Relaxed structures: Li2Mn3NbO8

In Li2Mn3NbO8, one Mn atom in 6 (site 2 of 2) was replaced by Mg or Ge. All runs used one cell of 28 atoms, in which the atoms and the lattice relaxed.

Mg substituting for Mn (site 2 of 2) in Li2Mn3NbO8 (C2/m), 1 in 6, spin-polarized, relaxed in PBE (Quantum ESPRESSO) (doubtful):
{"group": "P2/m", "cell": {"a": 6.103, "b": 6.09, "c": 8.267, "beta": 91.42}, "sites": [["Li", "2m", 0.2704, 0, 0.8766], ["Li", "2n", 0.2409, 0.5, 0.6165], ["Mg", "1g", 0.5, 0, 0.5], ["Mn", "1b", 0, 0.5, 0], ["Mn", "4o", 0.2477, 0.2462, 0.2479], ["Nb", "1c", 0, 0, 0.5], ["Nb", "1e", 0.5, 0.5, 0], ["O", "2m", 0.0064, 0, 0.7379], ["O", "2m", 0.4468, 0, 0.251], ["O", "2n", 0.0401, 0.5, 0.2299], ["O", "2n", 0.4941, 0.5, 0.2366], ["O", "4o", 0.2388, 0.2285, 0.4801], ["O", "4o", 0.2536, 0.2756, 0.0125]]}

Mg substituting for Mn (site 2 of 2) in Li2Mn3NbO8 (C2/m), 1 in 6, spin-polarized, relaxed in r2SCAN (VASP):
{"group": "P2/m", "cell": {"a": 6.075, "b": 6.032, "c": 8.171, "beta": 91.33}, "sites": [["Li", "2m", 0.2709, 0, 0.8763], ["Li", "2n", 0.2409, 0.5, 0.6171], ["Mg", "1g", 0.5, 0, 0.5], ["Mn", "1b", 0, 0.5, 0], ["Mn", "4o", 0.2502, 0.2457, 0.2483], ["Nb", "1c", 0, 0, 0.5], ["Nb", "1e", 0.5, 0.5, 0], ["O", "2m", 0.0007, 0, 0.2598], ["O", "2m", 0.4514, 0, 0.2534], ["O", "2n", 0.0401, 0.5, 0.2314], ["O", "2n", 0.4899, 0.5, 0.2393], ["O", "4o", 0.2394, 0.2278, 0.4819], ["O", "4o", 0.2594, 0.2717, 0.0131]]}

Ge substituting for Mn (site 2 of 2) in Li2Mn3NbO8 (C2/m), 1 in 6, spin-polarized, relaxed in PBE (Quantum ESPRESSO):
{"group": "P2/m", "cell": {"a": 6.164, "b": 6.117, "c": 8.285, "beta": 92.33}, "sites": [["Ge", "1g", 0.5, 0, 0.5], ["Li", "2m", 0.2613, 0, 0.8791], ["Li", "2n", 0.2373, 0.5, 0.6227], ["Mn", "1b", 0, 0.5, 0], ["Mn", "4o", 0.2526, 0.252, 0.249], ["Nb", "1c", 0, 0, 0.5], ["Nb", "1e", 0.5, 0.5, 0], ["O", "2m", 0.0082, 0, 0.7326], ["O", "2m", 0.4611, 0, 0.2695], ["O", "2n", 0.0542, 0.5, 0.2428], ["O", "2n", 0.4846, 0.5, 0.766], ["O", "4o", 0.2595, 0.2182, 0.4881], ["O", "4o", 0.2603, 0.2708, 0.0188]]}
